Relaxed structures: Ti2O3

In Ti2O3, every Ti atom was replaced by Al or V. Each began in the structure of Ti2O3, and the atoms and the lattice relaxed within its symmetry.

Al2O3 (Pnma), unstable to distortion according to a learned potential, relaxed in PBE (VASP):
{"group": "Pnma", "cell": {"a": 6.972, "b": 2.693, "c": 8.955}, "sites": [["Al", "4c", 0.0122, 0.75, 0.2597], ["Al", "4c", 0.2268, 0.25, 0.0012], ["O", "4c", 0.0546, 0.75, 0.8854], ["O", "4c", 0.0969, 0.25, 0.3861], ["O", "4c", 0.2407, 0.25, 0.6457]]}
